Relaxed structures: Pb2TiVO6

The amount of As in Pb2TiVO6 was varied, by putting it in place of one O atom (site 1 of 5) in cells of 20 and 10 atoms. In each cell the atoms and the lattice relaxed.

As substituting for O (site 1 of 5) in Pb2TiVO6 (P4/mmm), 8.33% As, spin-polarized, relaxed in LDA (VASP):
20
Lattice="-3.7556 -0.0012 -3.7555 3.7556 -0.0012 -3.7555 0 -9.742 -0.001" pbc="T T T"
O -0.026 -9.315 -5.776
O -0.013 -4.833 -5.777
O -1.878 -9.314 -3.925
O 1.878 -9.315 -3.872
Pb 0 -7.766 -3.899
O -1.878 -4.831 -3.913
O 1.878 -4.832 -3.887
Pb 0 -3.205 -3.9
V -1.878 -9.612 -2.021
O 0.026 -9.314 -2.021
O -1.878 -7.087 -2.021
O 1.878 -7.114 -2.021
Ti 1.878 -5.378 -2.022
Ti -1.878 -5.327 -2.022
O 0.013 -4.831 -2.022
As -1.878 -2.092 -2.022
O 1.878 -1.72 -2.018
V 1.878 -0.065 -2.019
Pb 0 -7.765 -0.144
Pb 0 -3.204 -0.145

As substituting for O (site 1 of 5) in Pb2TiVO6 (P4/mmm), 16.7% As, relaxed in LDA (VASP):
10
Lattice="-3.7851 0 0 0 -0.0006 -3.7868 0 -9.7476 0" pbc="T T T"
V -1.893 -9.419 -2.037
O 0 -9.25 -2.037
O -1.893 -7.192 -2.037
Ti -1.893 -5.408 -2.038
O 0 -4.998 -2.038
As -1.893 -1.986 -2.038
O -1.893 -9.25 -0.144
Pb 0 -7.627 -0.144
O -1.893 -4.998 -0.144
Pb 0 -3.232 -0.144
